Relaxed structures: Ga8Se7S

One point defect at a time was put into Ga8Se7S: Ga vacancy (site 1 of 8); Ga vacancy (site 7 of 8); Se vacancy (site 6 of 7). The perfect cell has 32 atoms. Its lattice was held, and the atoms relaxed.

Ga8Se7S (P1), relaxed in PBE+D3(BJ) (VASP):
32
Lattice="-1.26 -3.7542 6.3691 -1.26 3.7542 6.3691 -14.8672 1.8771 -6.2496" pbc="T T T"
Ga -14.31 0.005 -2.827
Se -13.362 1.883 -1.532
Ga -9.122 1.872 -0.696
Ga -1.22 0.005 -0.233
Ga -6.727 1.872 -0.199
Se -10.505 -0.005 0.12
Ga -14.95 -1.872 0.36
Ga -14.95 1.882 0.36
S -5.925 -0.005 1.03
Se -13.988 0.006 1.648
Se -13.988 3.76 1.648
Ga -9.751 -0.005 2.472
Ga -9.751 3.749 2.472
Ga -1.836 -1.873 2.949
Ga -7.35 -0.006 2.917
Ga -1.836 1.881 2.949
Ga -7.35 3.749 2.917
Se -11.117 -1.882 3.315
Se -11.117 1.872 3.315
Ga -15.57 0.005 3.542
Se -3.208 0.006 3.777
Se -6.412 -1.883 4.239
Se -6.412 1.871 4.239
Se -14.622 1.883 4.837
Ga -10.382 1.872 5.674
Ga -2.48 0.005 6.136
Ga -7.987 1.872 6.17
Se -11.765 -0.005 6.489
Se -3.854 -1.871 6.97
Se -3.854 1.883 6.97
S -7.185 -0.005 7.399
Se -4.469 0.006 10.146

A neutral Ga vacancy (site 1 of 8) in Ga8Se7S (P1), 32-atom cell, spin-polarized, relaxed in PBE+D3(BJ) (VASP):
31
Lattice="-1.26 -3.7542 6.3691 -1.26 3.7542 6.3691 -14.8672 1.8771 -6.2496" pbc="T T T"
Se -13.266 1.877 -1.863
Ga -9.112 1.876 -0.731
Ga -15.066 1.876 -0.181
Ga -6.712 1.877 -0.213
Ga -1.471 0.001 0
Se -10.494 0.001 0.094
S -5.918 0.001 1.016
Se -14.188 0.109 1.314
Se -14.187 3.643 1.314
Ga -9.742 0.005 2.446
Ga -9.729 3.746 2.454
Ga -7.333 0.003 2.907
Ga -7.32 3.749 2.921
Ga -1.864 -1.878 3.144
Ga -1.866 1.881 3.143
Se -11.106 -1.88 3.274
Se -11.12 1.877 3.287
Ga -15.557 0.083 3.365
Ga -15.555 3.667 3.365
Se -6.384 -1.87 4.232
Se -6.378 1.866 4.238
Se -2.377 0.001 4.821
Se -14.604 1.875 4.768
Ga -10.37 1.878 5.644
Ga -7.969 1.877 6.159
Se -11.748 0 6.47
Ga -16.39 1.875 6.537
Se -3.925 -1.861 7.264
Se -3.935 1.879 7.27
S -7.184 -0.002 7.388
Se -4.525 0.003 10.331

A neutral Ga vacancy (site 7 of 8) in Ga8Se7S (P1), 32-atom cell, relaxed in PBE+D3(BJ) (VASP):
31
Lattice="-1.26 -3.7542 6.3691 -1.26 3.7542 6.3691 -14.8672 1.8771 -6.2496" pbc="T T T"
Se -13.374 1.839 -1.561
Ga -8.887 2.049 -0.539
Ga -6.451 1.645 -0.266
Ga -14.967 1.837 0.331
Se -10.265 0.253 0.468
S -5.793 -0.226 0.866
Se -14.005 -0.034 1.629
Se -14.036 3.728 1.626
Ga -9.715 4.005 2.535
Ga -9.551 0.505 2.826
Ga -1.877 1.839 2.914
Ga -7.311 3.648 2.851
Se -10.842 -1.512 3.46
Ga -15.597 -0.038 3.516
Se -11.166 2.238 3.525
Ga -15.624 3.721 3.521
Se -3.267 -0.025 3.747
Se -7.301 1.215 3.684
Se -6.38 -2.039 4.092
Se -14.662 1.846 4.816
Ga -10.377 2.039 5.883
Ga -2.507 -0.037 6.098
Ga -7.962 1.775 6.131
Ga -2.528 3.719 6.104
Se -11.742 0.1 6.565
Ga -16.251 1.851 6.706
Se -3.887 -1.909 6.93
Se -3.89 1.835 6.927
S -7.144 -0.124 7.333
Ga -3.166 1.844 9.287
Se -4.521 -0.046 10.118

A neutral Se vacancy (site 6 of 7) in Ga8Se7S (P1), 32-atom cell, relaxed in PBE+D3(BJ) (VASP):
31
Lattice="-1.26 -3.7542 6.3691 -1.26 3.7542 6.3691 -14.8672 1.8771 -6.2496" pbc="T T T"
Ga -14.284 0.006 -2.826
Se -13.314 1.883 -1.543
Ga -9.145 1.866 -0.915
Ga -1.194 0.005 -0.228
Ga -6.748 1.867 -0.243
Se -10.518 0.009 0.131
Ga -14.922 -1.871 0.363
Ga -14.883 1.887 0.371
S -5.99 -0.013 1.017
Se -13.943 -0.007 1.66
Se -13.943 3.777 1.664
Ga -9.824 -0.168 2.553
Ga -9.836 3.929 2.568
Ga -1.811 -1.871 2.949
Ga -7.374 -0.048 2.936
Ga -7.383 3.786 2.935
Ga -1.8 1.882 2.954
Se -11.123 1.869 3.296
Ga -15.536 0.008 3.546
Se -3.173 0.01 3.79
Se -6.481 1.87 4.232
Se -6.353 -1.887 4.255
Se -14.594 1.887 4.84
Ga -10.457 1.866 5.662
Ga -2.426 0.01 6.147
Ga -8.065 1.868 6.158
Se -11.775 -0.029 6.503
Se -3.814 -1.862 6.975
Se -3.827 1.878 6.968
S -7.254 -0.007 7.387
Se -4.439 0.003 10.149
